Relaxed structures from a DFT study of Si on O's site in LiTaO3 (R3c)

They can include metastable forms and reference structures, such as a clean host or a free molecule. Learned potentials proposed many of the starting structures, and made any amorphous part.

A periodic cell (Li16O47SiTa16, charge +6), relaxed in HSE06:
80
Lattice="5.1374 -8.8982 0 -5.1374 -8.8982 0 -5.1374 -2.9661 -9.201" pbc="T T T"
Li -2.589 -7.438 -9.133
Ta -7.724 -10.419 -8.886
Ta -5.119 -6.064 -8.556
Ta -5.25 -14.826 -8.458
Ta -2.624 -10.333 -8.424
Li -5.129 -17.787 -7.632
O -1.644 -15.114 -7.456
O -4.683 -13.22 -7.456
O -1.952 -8.84 -7.463
O -4.138 -7.271 -7.476
O -4.188 -16.083 -7.431
O -6.8 -15.075 -7.399
O -1.513 -11.593 -7.361
O -4.25 -10.563 -7.411
O -4.398 -4.534 -7.444
O -4.104 -19.415 -7.281
O -6.978 -11.511 -7.31
O -7.239 -9.061 -7.284
Li -2.666 -13.305 -7.044
Li -5.183 -8.866 -6.902
Li -7.598 -13.424 -6.839
Ta 0.046 -12.115 -6.406
Ta -2.592 -16.216 -6.217
Ta -5.158 -11.851 -6.167
Si -7.828 -10.352 -6.198
Ta -2.607 -7.465 -6.13
O -6.266 -10.34 -5.262
O -3.464 -2.8 -5.252
O -3.495 -17.955 -5.207
O -3.275 -14.786 -5.169
O -6.219 -13.129 -5.176
O -3.698 -8.734 -5.176
O -0.979 -13.073 -5.143
O -3.6 -12.037 -5.129
O -0.956 -7.782 -5.12
O -6.167 -7.61 -5.141
O -3.179 -5.892 -5.14
Li -5.244 -14.832 -5.04
Li 0.013 -14.808 -4.58
Li -2.848 -10.331 -4.447
Ta -2.606 -13.35 -3.889
Li 2.548 -10.412 -3.911
Ta -5.258 -8.827 -3.854
Ta 0.116 -8.79 -3.766
Ta -2.527 -4.476 -3.799
O -1.569 -9.227 -2.99
O -1.612 -14.64 -2.888
O 0.903 -13.558 -2.907
O -1.96 -11.833 -2.9
O -4.176 -10.174 -2.933
Li -2.591 -7.489 -2.927
O -1.581 -5.785 -2.859
O -4.217 -13.527 -2.826
O 0.991 -10.193 -2.795
O -4.584 -7.391 -2.846
O 0.727 -7.367 -2.823
O -1.992 -2.947 -2.779
O -1.634 -18.039 -2.733
Li -5.176 -11.787 -2.405
Li 0.009 -11.845 -2.35
Li 2.624 -7.422 -2.157
Ta -0.097 -14.753 -1.615
Ta -2.576 -10.466 -1.64
Ta 0.044 -5.85 -1.598
Ta 2.526 -10.418 -1.395
Li -5.267 -8.884 -0.774
O -3.312 -8.881 -0.66
O -1.044 -16.062 -0.555
O -3.626 -11.731 -0.627
O -0.981 -7.301 -0.608
O -0.69 -13.281 -0.549
O 1.502 -11.688 -0.472
O -1.03 -10.566 -0.54
O 1.947 -8.869 -0.451
O -3.589 -6.068 -0.497
O 1.586 -6.146 -0.531
O -0.728 -4.481 -0.516
O -0.963 -1.718 -0.47
Li 0.047 -8.943 -0.054
Li 2.466 -13.288 -0.014

A periodic cell (Li16O47SiTa16, charge +5, net moment 1 μB), relaxed in HSE06:
80
Lattice="5.1374 -8.8982 0 -5.1374 -8.8982 0 -5.1374 -2.9661 -9.201" pbc="T T T"
Li -7.675 -16.29 -9.185
Li -2.638 -16.294 -9.191
Li -5.13 -11.876 -9.18
Ta -7.653 -10.329 -8.535
Ta -2.634 -10.346 -8.522
Ta -5.132 -6.03 -8.541
Ta -5.146 -14.804 -8.349
O -4.351 -4.461 -7.55
O -4.233 -19.377 -7.504
O -1.558 -15.018 -7.471
O -1.637 -11.732 -7.485
O -6.746 -11.626 -7.485
O -4.24 -10.585 -7.515
O -1.968 -8.893 -7.494
O -7.065 -8.814 -7.52
O -4.111 -7.266 -7.519
O -4.1 -16.095 -7.438
O -6.757 -15.073 -7.406
O -4.538 -13.275 -7.42
Li -5.169 -17.666 -7.039
Li -7.569 -13.376 -6.955
Li -2.644 -13.401 -6.971
Li -5.143 -8.889 -6.872
Ta 0.044 -11.918 -6.661
Ta -2.525 -16.358 -6.186
Ta -5.134 -11.762 -6.178
Ta -2.641 -7.447 -6.166
O -3.576 -17.619 -5.169
O -3.114 -14.719 -5.227
O -6.245 -13.113 -5.227
O -5.802 -10.295 -5.188
O -3.614 -8.736 -5.185
O -0.933 -7.773 -5.222
O -6.063 -7.614 -5.18
O -3.206 -5.908 -5.153
O -0.859 -12.953 -5.092
O -3.551 -12.035 -5.132
O 1.382 -11.982 -5.08
Li -5.143 -14.807 -4.883
Li -7.711 -10.373 -4.634
Li -5.146 -5.959 -4.627
Li -2.729 -10.336 -4.482
Ta -2.65 -13.389 -3.908
Si 0.026 -11.959 -3.939
Ta -5.173 -8.874 -3.862
Ta 0.013 -8.778 -3.868
Ta -2.478 -4.474 -3.905
O -1.543 -11.817 -3.071
O 0.719 -10.54 -3.129
O 0.755 -13.232 -3.016
O -1.621 -9.136 -2.953
O -1.671 -18.044 -2.88
O -1.582 -14.603 -2.895
O -4.209 -13.529 -2.877
O -4.099 -10.172 -2.891
O 0.664 -7.38 -2.865
O -4.558 -7.329 -2.882
O -1.586 -5.765 -2.893
O -1.971 -2.931 -2.897
Li -5.113 -11.808 -2.36
Li -2.531 -16.327 -2.285
Li -2.626 -7.414 -2.336
Li -0.011 -11.833 -1.669
Ta -0.067 -14.8 -1.55
Ta -2.531 -10.339 -1.559
Ta -0.004 -5.91 -1.571
Ta 2.611 -10.429 -1.532
Li -5.124 -8.871 -0.765
O -3.557 -11.697 -0.678
O 1.922 -8.862 -0.65
O -1.03 -16.111 -0.615
O -3.17 -8.844 -0.628
O -1 -7.228 -0.606
O -3.519 -6.119 -0.649
O 1.618 -6.128 -0.593
O -0.669 -4.406 -0.602
O -0.931 -1.69 -0.595
O -0.611 -13.28 -0.532
O 1.541 -11.652 -0.546
O -0.948 -10.596 -0.529

A periodic cell (Li16O47SiTa16, charge +4), relaxed in HSE06:
80
Lattice="5.1374 -8.8982 0 -5.1374 -8.8982 0 -5.1374 -2.9661 -9.201" pbc="T T T"
Li -7.691 -16.296 -9.188
Li -2.609 -16.294 -9.184
Li -5.137 -11.865 -9.188
Ta -7.657 -10.336 -8.541
Ta -2.654 -10.331 -8.535
Ta -5.127 -5.977 -8.504
Ta -5.153 -14.804 -8.354
O -4.24 -19.357 -7.502
O -1.581 -15.03 -7.478
O -1.658 -11.697 -7.468
O -6.747 -11.629 -7.49
O -4.246 -10.584 -7.52
O -1.969 -8.873 -7.526
O -7.072 -8.819 -7.525
O -4.119 -7.264 -7.51
O -4.409 -4.463 -7.47
O -4.112 -16.099 -7.44
O -6.764 -15.053 -7.406
O -4.53 -13.273 -7.433
Li -5.183 -17.654 -7.04
Li -2.63 -13.392 -6.958
Li -7.624 -13.352 -6.912
Li -5.15 -8.894 -6.888
Ta -0.002 -11.836 -6.592
Ta -2.528 -16.355 -6.185
Ta -5.136 -11.785 -6.17
Ta -2.641 -7.448 -6.17
O -3.555 -17.632 -5.17
O -3.142 -14.744 -5.221
O -6.234 -13.117 -5.217
O -5.794 -10.3 -5.191
O -3.602 -8.751 -5.19
O -0.926 -7.802 -5.247
O -6.06 -7.617 -5.186
O -0.883 -13.054 -5.093
O -3.543 -12.046 -5.144
O -3.186 -5.938 -5.134
O -3.66 -3.149 -5.103
Li -5.162 -14.817 -4.818
Li -7.697 -10.387 -4.644
Li -5.137 -5.938 -4.647
Li -2.668 -10.355 -4.514
Si -0.01 -11.833 -4.024
Ta -2.611 -13.4 -3.921
Ta -5.161 -8.878 -3.866
Ta 0.018 -8.823 -3.894
Ta -2.519 -4.441 -3.902
O -1.577 -11.814 -3.051
O 0.81 -10.52 -3.059
O 0.734 -13.191 -3.044
O -1.614 -9.149 -2.955
O -1.651 -18.04 -2.876
O -1.59 -14.629 -2.885
O -4.194 -13.536 -2.885
O -4.1 -10.177 -2.888
O 0.638 -7.403 -2.879
O -4.547 -7.328 -2.891
O -1.594 -5.755 -2.892
O -1.936 -2.935 -2.881
Li -5.106 -11.822 -2.336
Li -2.608 -7.411 -2.342
Li 2.583 -7.435 -2.293
Li 0.009 -11.858 -1.707
Ta -0.066 -14.799 -1.56
Ta -2.527 -10.352 -1.569
Ta -0.023 -5.889 -1.595
Ta 2.593 -10.432 -1.543
O -3.554 -11.683 -0.652
Li -5.131 -8.877 -0.746
O 1.925 -8.86 -0.651
O -3.519 -6.113 -0.655
O -1.021 -16.107 -0.615
O -3.168 -8.846 -0.633
O -1.008 -7.22 -0.608
O 1.612 -6.135 -0.613
O -0.642 -4.398 -0.594
O -0.94 -1.69 -0.587
O -0.616 -13.281 -0.537
O 1.549 -11.662 -0.539
O -0.937 -10.599 -0.543

A periodic cell (Li16O47SiTa16, charge +3, net moment 1 μB), relaxed in HSE06:
80
Lattice="5.1374 -8.8982 0 -5.1374 -8.8982 0 -5.1374 -2.9661 -9.201" pbc="T T T"
Li -5.126 -11.901 -9.148
Li -2.542 -7.421 -9.119
Ta -5.144 -14.815 -8.462
Ta -2.616 -10.361 -8.46
Ta -7.61 -10.35 -8.512
Ta -5.129 -6.063 -8.549
Li -5.178 -17.71 -8.008
O -4.351 -4.454 -7.658
O -7.024 -8.82 -7.554
O -4.092 -16.118 -7.506
O -6.756 -15.075 -7.467
O -4.558 -13.279 -7.496
O -6.709 -11.666 -7.491
O -4.212 -10.595 -7.471
O -1.945 -8.864 -7.468
O -4.123 -7.258 -7.488
O -4.173 -19.289 -7.359
O -1.587 -14.985 -7.433
O -1.635 -11.769 -7.435
Li -7.608 -13.376 -6.936
Li -2.781 -13.412 -6.831
Li -5.117 -8.901 -6.814
Ta -0.187 -12.358 -6.379
Ta -2.508 -16.258 -6.216
Ta -5.16 -11.851 -6.152
Ta -2.542 -7.421 -6.14
Si 0.787 -10.21 -5.688
O -3.367 -17.833 -5.251
O 1.474 -11.763 -5.262
O -3.242 -14.849 -5.174
O -6.23 -13.12 -5.197
O -3.521 -12.15 -5.195
O -5.717 -10.315 -5.177
O -3.563 -8.699 -5.162
O -6.066 -7.625 -5.182
O -3.23 -5.811 -5.244
O -1.041 -13.351 -5.093
O -0.945 -7.633 -5.105
Li -5.163 -14.799 -4.678
Li -5.109 -6.021 -4.51
Li -2.776 -10.424 -4.425
Li -7.414 -10.409 -4.3
Ta -5.137 -8.874 -3.853
Ta -2.627 -13.375 -3.807
Ta -2.589 -4.489 -3.844
Ta -0.098 -8.792 -3.696
O -1.619 -18.032 -2.871
O -4.286 -13.523 -2.876
O 0.88 -13.545 -2.908
O -1.972 -11.824 -2.919
O -4.148 -10.199 -2.872
O -1.728 -9.147 -2.909
O -4.515 -7.341 -2.89
O 0.715 -7.287 -2.884
O -1.617 -5.746 -2.882
O -2.012 -2.901 -2.929
O -1.646 -14.677 -2.805
O 0.941 -10.138 -2.83
Li -0.023 -11.823 -2.315
Li 2.594 -7.468 -2.253
Li -0.069 -2.906 -2.348
Li -2.636 -7.417 -2.23
Ta -0.035 -14.818 -1.602
Ta 0.033 -5.918 -1.58
Ta -2.612 -10.415 -1.521
Ta 2.54 -10.391 -1.531
O -3.587 -11.775 -0.629
O 1.543 -11.694 -0.586
O -0.962 -10.621 -0.591
O -3.211 -8.864 -0.573
O 1.958 -8.834 -0.576
O -1.015 -7.262 -0.642
O -3.562 -6.164 -0.552
O -0.704 -4.442 -0.581
O -0.946 -1.744 -0.608
O -0.984 -16.113 -0.505
O -0.623 -13.358 -0.503
O 1.602 -6.132 -0.536
Li -5.153 -8.939 -0.285
Li 2.489 -13.371 -0.02

A periodic cell (Li16O47SiTa16, charge +2), relaxed in HSE06:
80
Lattice="5.1374 -8.8982 0 -5.1374 -8.8982 0 -5.1374 -2.9661 -9.201" pbc="T T T"
Li -2.598 -16.304 -9.179
Li -5.201 -11.88 -9.15
Ta -5.13 -14.802 -8.484
Ta -2.573 -10.574 -8.509
Ta -5.118 -6.038 -8.512
Ta -7.692 -10.335 -8.449
Li -5.038 -17.604 -8.261
O -4.347 -4.415 -7.721
O -1.552 -11.881 -7.579
O -4.066 -16.093 -7.526
O -6.744 -15.148 -7.49
O -4.558 -13.281 -7.492
O -6.741 -11.663 -7.467
O -4.165 -10.608 -7.454
O -7.052 -8.834 -7.488
O -4.033 -7.294 -7.548
O -1.537 -14.999 -7.442
O -4.287 -19.236 -7.321
O -1.574 -9.179 -7.156
Li -7.584 -13.395 -6.979
Li -2.67 -13.42 -6.853
Li -5.085 -8.882 -6.874
Ta 0.034 -12.329 -6.229
Si -0.406 -9.919 -6.16
Ta -2.571 -16.296 -6.141
Ta -5.158 -11.847 -6.145
Ta -2.548 -7.371 -6.078
O -3.222 -14.752 -5.206
O -6.185 -13.168 -5.198
O -3.533 -12.084 -5.164
O -5.792 -10.331 -5.18
O -3.572 -8.725 -5.195
O -6.04 -7.612 -5.19
O -3.273 -5.868 -5.203
O -3.566 -3.186 -5.178
O -3.458 -17.538 -5.057
O -1.033 -13.318 -5.116
O -1.004 -7.447 -5.022
Li -5.126 -14.759 -4.551
Li 2.511 -10.403 -4.605
Li -5.157 -6.017 -4.529
Li -2.762 -10.39 -4.404
Ta -5.176 -8.893 -3.89
Ta -2.634 -13.337 -3.828
Ta 0.032 -8.803 -3.808
Ta -2.563 -4.473 -3.85
O -1.627 -17.994 -2.855
O 0.912 -13.551 -2.877
O -1.942 -11.813 -2.919
O -4.129 -10.18 -2.904
O 0.986 -10.208 -2.937
O -1.621 -9.162 -2.941
O -4.504 -7.36 -2.9
O 0.681 -7.269 -2.855
O -1.947 -2.915 -2.928
O -1.624 -14.666 -2.845
O -4.244 -13.533 -2.847
O -1.593 -5.734 -2.837
Li -2.558 -16.324 -2.299
Li -5.135 -11.823 -2.272
Li -0.018 -11.824 -2.318
Li -2.561 -7.437 -2.278
Ta -0.029 -14.839 -1.662
Ta -2.594 -10.369 -1.558
Ta 2.58 -10.439 -1.616
Ta 0.042 -5.944 -1.522
O -3.577 -11.729 -0.677
O 1.538 -11.69 -0.621
O -0.96 -10.608 -0.579
O 1.911 -8.884 -0.593
O -3.201 -8.836 -0.58
O -1.049 -7.223 -0.554
O -0.663 -4.426 -0.569
O -0.951 -1.767 -0.642
O -1.004 -16.113 -0.537
O -0.617 -13.38 -0.507
O 1.631 -6.154 -0.482
O -3.601 -6.144 -0.499
Li -0.023 -0.098 -0.098
Li -2.572 -13.292 -0.031

A periodic cell (Li16O47SiTa16, charge +1, net moment 1 μB), relaxed in HSE06:
80
Lattice="5.1374 -8.8982 0 -5.1374 -8.8982 0 -5.1374 -2.9661 -9.201" pbc="T T T"
Li -2.577 -16.309 -9.159
Li -5.2 -11.898 -9.169
Ta -5.116 -14.824 -8.466
Ta -2.586 -10.573 -8.54
Ta -7.665 -10.386 -8.471
Ta -5.14 -6.045 -8.505
Li -5.009 -17.815 -8.043
O -1.564 -11.871 -7.661
O -4.384 -4.456 -7.683
O -4.162 -19.592 -7.592
O -4.089 -16.148 -7.529
O -6.757 -15.138 -7.494
O -1.583 -15.055 -7.484
O -4.514 -13.32 -7.478
O -6.657 -11.712 -7.52
O -4.165 -10.606 -7.467
O -7.062 -8.873 -7.463
O -4.055 -7.297 -7.538
O -1.665 -9.15 -7.149
Li -7.584 -13.388 -6.987
Li -5.09 -8.893 -6.86
Li -2.58 -13.414 -6.85
Ta 0.131 -12.152 -6.284
Ta -5.149 -11.851 -6.156
Ta -2.6 -16.341 -6.144
Ta -2.566 -7.333 -6.071
Si -1.011 -9.997 -5.816
O -3.178 -14.752 -5.221
O -6.165 -13.173 -5.201
O -0.983 -13.21 -5.199
O -3.528 -12.088 -5.177
O -5.775 -10.334 -5.183
O -3.604 -8.682 -5.177
O -6.072 -7.614 -5.178
O -3.285 -5.831 -5.201
O -3.495 -3.144 -5.18
O -3.539 -17.556 -5.087
O -1.008 -7.416 -5.04
Li 2.496 -10.355 -4.61
Li -5.086 -14.76 -4.542
Li -0.05 -14.847 -4.543
Li -2.88 -10.424 -4.317
Ta -2.58 -13.326 -3.875
Ta -5.181 -8.868 -3.873
Ta -2.549 -4.452 -3.851
Ta -0.016 -8.818 -3.771
O -1.654 -17.982 -2.869
O -1.561 -14.638 -2.892
O -4.187 -13.519 -2.877
O 0.935 -13.529 -2.875
O -1.93 -11.774 -2.949
O -4.148 -10.175 -2.889
O 0.962 -10.219 -2.936
O -4.504 -7.357 -2.884
O 0.688 -7.23 -2.91
O -1.93 -2.899 -2.919
O -1.62 -9.077 -2.801
O -1.577 -5.713 -2.848
Li -2.553 -16.281 -2.338
Li -5.114 -11.84 -2.261
Li -0.014 -11.828 -2.307
Li -2.556 -7.421 -2.237
Ta 0.005 -14.816 -1.622
Ta 2.587 -10.431 -1.609
Ta -2.579 -10.384 -1.55
Ta 0.062 -5.945 -1.549
O -3.584 -11.731 -0.661
O 1.547 -11.689 -0.614
O -0.952 -10.639 -0.566
O 1.88 -8.867 -0.634
O -3.171 -8.848 -0.622
O -0.981 -7.24 -0.61
O -0.651 -4.41 -0.609
O -0.956 -1.741 -0.631
O -0.994 -16.087 -0.54
O -0.623 -13.366 -0.52
O -3.549 -6.132 -0.525
O 1.661 -6.128 -0.518
Li -2.573 -13.287 -0.017
Li -5.095 -8.936 -0.01

A periodic cell (Li16O47SiTa16), relaxed in HSE06:
80
Lattice="5.1374 -8.8982 0 -5.1374 -8.8982 0 -5.1374 -2.9661 -9.201" pbc="T T T"
Li -10.224 -11.914 -9.184
Li -5.188 -11.91 -9.2
Li -7.675 -7.415 -9.159
Ta -2.585 -10.572 -8.562
Ta -5.111 -14.839 -8.468
Ta -7.65 -10.397 -8.485
Ta -5.12 -6.031 -8.528
Li -4.995 -17.844 -7.981
O -1.564 -11.878 -7.695
O -4.42 -4.448 -7.665
O -4.148 -19.613 -7.637
O -4.047 -7.296 -7.557
O -4.09 -16.164 -7.528
O -6.753 -15.128 -7.509
O -1.58 -15.063 -7.523
O -4.498 -13.33 -7.493
O -6.654 -11.727 -7.528
O -4.165 -10.62 -7.488
O -7.046 -8.876 -7.48
O -1.705 -9.135 -7.191
Li -7.626 -13.382 -6.95
Li -2.561 -13.423 -6.87
Li -5.083 -8.895 -6.879
Ta 0.103 -12.089 -6.269
Ta -2.569 -16.34 -6.152
Ta -5.139 -11.867 -6.167
Ta -2.556 -7.363 -6.099
Si -1.041 -9.988 -5.821
O -3.169 -14.745 -5.247
O -6.149 -13.189 -5.211
O -0.972 -13.24 -5.2
O -3.532 -12.101 -5.18
O -5.772 -10.343 -5.201
O -3.612 -8.681 -5.193
O -6.031 -7.604 -5.202
O -3.266 -5.851 -5.217
O -3.474 -3.172 -5.198
O -0.987 -7.432 -5.085
O -3.445 -17.515 -5.042
Li -0.02 -14.852 -4.58
Li 2.505 -10.372 -4.627
Li -5.065 -14.796 -4.539
Li -2.83 -10.442 -4.322
Ta -2.553 -13.339 -3.895
Ta -5.168 -8.881 -3.887
Ta -0.027 -8.894 -3.866
Ta -2.55 -4.463 -3.873
O -1.922 -11.793 -2.951
O 0.97 -10.263 -2.971
O -1.647 -17.994 -2.89
O -1.561 -14.659 -2.894
O -4.172 -13.538 -2.897
O 0.939 -13.543 -2.89
O -4.142 -10.187 -2.908
O -4.495 -7.371 -2.89
O 0.651 -7.255 -2.942
O -1.581 -5.726 -2.861
O -1.917 -2.914 -2.936
O -1.617 -9.074 -2.761
Li -2.587 -16.311 -2.426
Li -5.091 -11.861 -2.255
Li -0.018 -11.845 -2.299
Li -2.536 -7.427 -2.244
Ta 0.013 -14.833 -1.624
Ta -2.549 -10.358 -1.574
Ta 2.585 -10.446 -1.634
Ta 0.069 -5.971 -1.592
O -3.578 -11.719 -0.67
O 1.882 -8.877 -0.661
O -0.956 -1.745 -0.656
O 1.56 -11.702 -0.623
O -0.933 -10.654 -0.578
O -3.177 -8.852 -0.626
O -0.973 -7.251 -0.619
O -0.624 -4.418 -0.634
O -0.976 -16.098 -0.545
O -0.618 -13.369 -0.539
O -3.533 -6.132 -0.545
O 1.671 -6.142 -0.545
Li -2.576 -13.293 -0.058

A periodic cell (Li16O47SiTa16, charge -1, net moment 1 μB), relaxed in HSE06:
80
Lattice="5.1374 -8.8982 0 -5.1374 -8.8982 0 -5.1374 -2.9661 -9.201" pbc="T T T"
Li -7.647 -7.385 -9.155
Li -5.122 -3.029 -9.154
Li -2.593 -7.366 -9.123
Ta -2.625 -10.557 -8.586
Ta -7.644 -10.376 -8.461
Ta -5.092 -6.003 -8.454
Ta -5.119 -14.824 -8.447
Li -4.996 -17.822 -7.998
O -1.569 -11.833 -7.676
O -4.149 -19.581 -7.605
O -4.449 -4.429 -7.55
O -4.085 -16.154 -7.516
O -1.59 -15.058 -7.487
O -4.502 -13.316 -7.47
O -6.669 -11.719 -7.502
O -4.175 -10.596 -7.461
O -7.033 -8.867 -7.455
O -4.022 -7.241 -7.475
O -6.724 -15.144 -7.444
O -1.769 -9.059 -7.315
Li -2.542 -13.399 -6.869
Li -2.55 -4.513 -6.861
Li -5.049 -8.841 -6.83
Ta 0.042 -11.936 -6.22
Ta -2.577 -16.319 -6.138
Ta -5.152 -11.839 -6.144
Ta -2.418 -7.446 -6.001
Si -1.144 -9.886 -5.89
O -3.172 -14.733 -5.223
O -6.149 -13.152 -5.177
O -1.001 -13.197 -5.192
O -5.787 -10.326 -5.172
O -3.659 -8.668 -5.163
O -6.06 -7.585 -5.161
O -3.218 -5.901 -5.155
O -3.47 -3.188 -5.164
O -3.479 -17.522 -5.066
O -3.548 -12.081 -5.15
O -0.898 -7.172 -4.933
Li -5.132 -5.932 -4.655
Li 2.45 -10.372 -4.55
Li -5.005 -14.628 -4.476
Li -2.849 -10.414 -4.308
Ta -0.095 -8.855 -3.985
Ta -2.536 -13.323 -3.879
Ta -5.177 -8.866 -3.852
Ta -2.581 -4.459 -3.876
O -1.642 -17.967 -2.85
O -1.571 -14.651 -2.875
O -4.182 -13.541 -2.896
O 0.912 -13.525 -2.871
O -1.93 -11.791 -2.912
O -4.157 -10.189 -2.874
O 1.012 -10.173 -2.922
O -4.487 -7.363 -2.861
O 0.653 -7.301 -2.855
O -1.919 -2.907 -2.911
O -1.639 -9.089 -2.798
O -1.599 -5.68 -2.782
Li -2.608 -16.315 -2.396
Li 0.001 -11.768 -2.361
Li -2.533 -7.415 -2.218
Li 0.008 -2.964 -2.18
Ta -0.001 -14.818 -1.607
Ta 2.555 -10.447 -1.638
Ta -2.562 -10.346 -1.555
Ta 0.055 -5.97 -1.594
O -0.988 -16.11 -0.559
O -3.564 -11.692 -0.61
O 1.544 -11.704 -0.603
O -0.945 -10.641 -0.553
O 1.853 -8.878 -0.629
O -3.18 -8.838 -0.604
O -0.988 -7.249 -0.59
O -0.584 -4.407 -0.578
O -0.967 -1.735 -0.623
O -0.631 -13.379 -0.492
O -3.544 -6.121 -0.518
O 1.668 -6.125 -0.526
Li -0.068 -8.942 -0.015

A periodic cell (Li16O47SiTa16, charge -2), relaxed in HSE06:
80
Lattice="5.1374 -8.8982 0 -5.1374 -8.8982 0 -5.1374 -2.9661 -9.201" pbc="T T T"
Li -5.02 -11.825 -9.192
Ta -5.149 -14.799 -8.461
Ta -7.622 -10.393 -8.514
Ta -5.094 -6.01 -8.448
Ta -2.398 -10.436 -8.252
O -1.479 -12.072 -7.777
O -1.905 -8.551 -7.818
O -4.104 -19.627 -7.633
O -4.426 -4.478 -7.566
Li -4.978 -17.881 -7.538
O -4.117 -16.147 -7.541
O -1.628 -15.099 -7.518
O -4.464 -13.292 -7.5
O -6.643 -11.706 -7.525
O -4.132 -10.593 -7.455
O -7.047 -8.886 -7.477
O -6.713 -14.984 -7.441
O -4.116 -7.243 -7.443
Li -2.554 -13.453 -6.918
Li -5.077 -8.872 -6.812
Li -2.589 -4.513 -6.801
Ta -0.034 -11.902 -6.303
Ta -2.597 -16.344 -6.172
Ta -5.147 -11.858 -6.167
Ta -2.378 -7.56 -6.136
Si -1.345 -10.008 -5.787
O -3.57 -17.638 -5.198
O -3.211 -14.8 -5.217
O -1.029 -13.266 -5.218
O -6.172 -13.123 -5.196
O -5.747 -10.315 -5.199
O -6.127 -7.598 -5.16
O -3.158 -5.894 -5.201
O -3.588 -3.185 -5.223
O -3.575 -12.157 -5.14
O -3.706 -8.576 -5.144
O -0.873 -7.252 -5.015
Li -5.054 -5.963 -4.742
Li -5.078 -14.644 -4.477
Li 2.475 -10.447 -4.523
Li -2.966 -10.589 -4.245
Ta -2.499 -13.403 -3.898
Ta -0.045 -8.831 -3.926
Ta -2.611 -4.503 -3.903
Ta -5.178 -8.853 -3.848
O -2.011 -2.885 -2.974
O -1.667 -17.954 -2.876
O -4.185 -13.589 -2.905
O 0.89 -13.561 -2.909
O -1.965 -11.828 -2.916
O -4.169 -10.193 -2.872
O 0.968 -10.142 -2.928
O -1.637 -9.109 -2.872
O 0.648 -7.346 -2.89
O -1.591 -14.685 -2.822
O -4.507 -7.365 -2.846
O -1.59 -5.691 -2.836
Li 0.023 -11.825 -2.364
Li -2.531 -7.409 -2.293
Li -0.079 -2.976 -2.251
Li 2.523 -7.45 -2.071
Ta 0.013 -14.814 -1.562
Ta 2.574 -10.371 -1.572
Ta 0.09 -5.953 -1.567
Ta -2.552 -10.392 -1.549
O -0.907 -1.792 -0.703
O -0.596 -13.26 -0.625
O -3.529 -11.727 -0.603
O 1.566 -11.671 -0.608
O -0.916 -10.571 -0.588
O -3.183 -8.855 -0.649
O 2.011 -8.847 -0.567
O -0.978 -7.285 -0.641
O 1.647 -6.233 -0.567
O -3.486 -6.111 -0.567
O -0.595 -4.44 -0.59
O -0.926 -16.099 -0.486
Li 2.574 -4.511 -0.037
Li -2.536 -4.398 0.001
Li 0.017 -0.095 -0.024

A periodic cell (Li16O47SiTa16, charge +1, net moment 1 μB), relaxed in HSE06:
80
Lattice="5.1374 -8.8982 0 -5.1374 -8.8982 0 -5.1374 -2.9661 -9.201" pbc="T T T"
Li -5.156 -11.855 -9.154
Ta -5.136 -14.801 -8.495
Ta -2.564 -10.487 -8.454
Ta -7.684 -10.331 -8.453
Ta -5.101 -6.04 -8.524
Li -5.022 -17.61 -8.251
O -4.302 -4.431 -7.73
O -4.025 -7.311 -7.573
O -4.053 -16.081 -7.533
O -6.74 -15.146 -7.489
O -4.556 -13.275 -7.501
O -1.511 -11.901 -7.5
O -6.734 -11.659 -7.468
O -7.035 -8.82 -7.499
O -1.512 -14.987 -7.437
O -4.188 -10.591 -7.446
O -4.245 -19.211 -7.335
O -1.51 -9.169 -7.083
Li -7.606 -13.374 -6.913
Li -2.679 -13.416 -6.896
Li -5.079 -8.878 -6.884
Ta -0.03 -12.372 -6.257
Ta -2.565 -16.293 -6.146
Ta -5.152 -11.849 -6.148
Si -0.326 -9.944 -6.133
Ta -2.535 -7.387 -6.088
O -3.222 -14.748 -5.216
O -6.178 -13.169 -5.207
O -3.523 -12.081 -5.168
O -5.796 -10.332 -5.175
O -3.574 -8.734 -5.199
O -6.029 -7.607 -5.195
O -3.263 -5.893 -5.209
O -3.554 -3.234 -5.218
O -3.437 -17.537 -5.062
O -1.027 -13.345 -5.064
O -0.996 -7.457 -5.028
Li 2.491 -10.441 -4.607
Li -5.125 -6.028 -4.523
Li -0.007 -5.867 -4.544
Li -2.761 -10.385 -4.412
Ta -5.187 -8.896 -3.894
Ta -2.585 -4.44 -3.864
Ta -2.634 -13.347 -3.825
Ta 0.031 -8.815 -3.811
O -1.626 -17.985 -2.856
O 0.896 -13.559 -2.883
O -4.268 -13.513 -2.874
O -1.946 -11.815 -2.917
O -4.128 -10.176 -2.908
O 0.993 -10.212 -2.935
O -1.631 -9.169 -2.949
O -4.511 -7.357 -2.904
O 0.671 -7.252 -2.899
O -1.616 -5.741 -2.869
O -1.961 -2.908 -2.938
O -1.649 -14.67 -2.81
Li -0.007 -11.831 -2.337
Li -2.562 -7.426 -2.317
Li -0.033 -2.916 -2.275
Li 2.532 -7.429 -2.212
Ta -0.032 -14.85 -1.654
Ta -2.595 -10.367 -1.559
Ta 2.562 -10.391 -1.581
Ta 0.021 -5.929 -1.557
O -3.566 -11.743 -0.692
O 1.531 -11.699 -0.628
O -0.954 -10.599 -0.586
O 1.924 -8.886 -0.604
O -3.202 -8.833 -0.588
O -1.055 -7.222 -0.568
O 1.599 -6.174 -0.564
O -0.682 -4.41 -0.588
O -0.933 -1.761 -0.646
O -0.983 -16.122 -0.517
O -0.625 -13.383 -0.5
O -3.592 -6.132 -0.509
Li -2.593 -13.347 -0.059
Li -0.03 -0.1 -0.087
Li 2.54 -13.328 -0.005
